Mo2ZrVSe8 (P-3m1)

This crystal was derived from Hf2ZrVS8 (P-3m1; itself made from HfS2 by substitution) by replacing S by Se, then replacing Hf by Mo.

We optimised the atoms and lattice with plane-wave rVV10 in the DFT code, keeping the symmetry. We then ran r2SCAN+rVV10 on the result.

Computing times, on virtual CPUs of a shared Intel Xeon (Granite Rapids) server
Method | k-points | One run
rVV10 | 10×10×2 | 1.7 min on 6 CPUs
r2SCAN+rVV10 | 10×10×2 | 2.4 min on 4 CPUs
HSEsol | 6×6×1 | 3 min on 8 CPUs
One run is the wall time to compute the 12-atom cell from scratch, at fixed geometry with those k-points, plus any analysis of its bands, orbitals and charges, which differs between methods.

A machine-learned potential finds that this structure, once disturbed, distorts and gains at least 71 meV per atom. The density of states is a broadened average over interpolated bands, and can be 20% or more from the value at the Fermi level itself. Bulk Mo2ZrVSe8 was computed with parallel spins. At its relaxed geometry under rVV10, the lower of two antiparallel starts ends within 15 meV per magnetic atom, so the true order is left open. The geometry comes from the rVV10 functional, which tends to make lattice constants too large, by up to about 3%.

Property | rVV10 | r2SCAN+rVV10
Formation energy (eV/atom) | −0.624 | n/a
Spin moment per atom (μB) | 0.09 | 0.10
Volume per atom (Å³) | 22.14 | n/a
Density of states within 0.4 eV of E_F (states/eV per atom) | 0.57 | 0.50

It has no band gap in rVV10, and the states at the Fermi level are mainly Se p, Mo d and V d.

data_Mo2ZrVSe8
_symmetry_space_group_name_H-M 'P-3m1'
_symmetry_Int_Tables_number 164
_cell_length_a 3.526
_cell_length_b 3.526
_cell_length_c 24.664
_cell_angle_alpha 90
_cell_angle_beta 90
_cell_angle_gamma 120
loop_
_atom_site_label
_atom_site_fract_x
_atom_site_fract_y
_atom_site_fract_z
Se1 0.6667 0.3333 0.1796
Se2 0.3333 0.6667 0.0615
Se3 0.6667 0.3333 0.4295
Se4 0.3333 0.6667 0.3116
V1 0 0 0
Zr1 0 0 0.5
Mo1 0 0 0.2456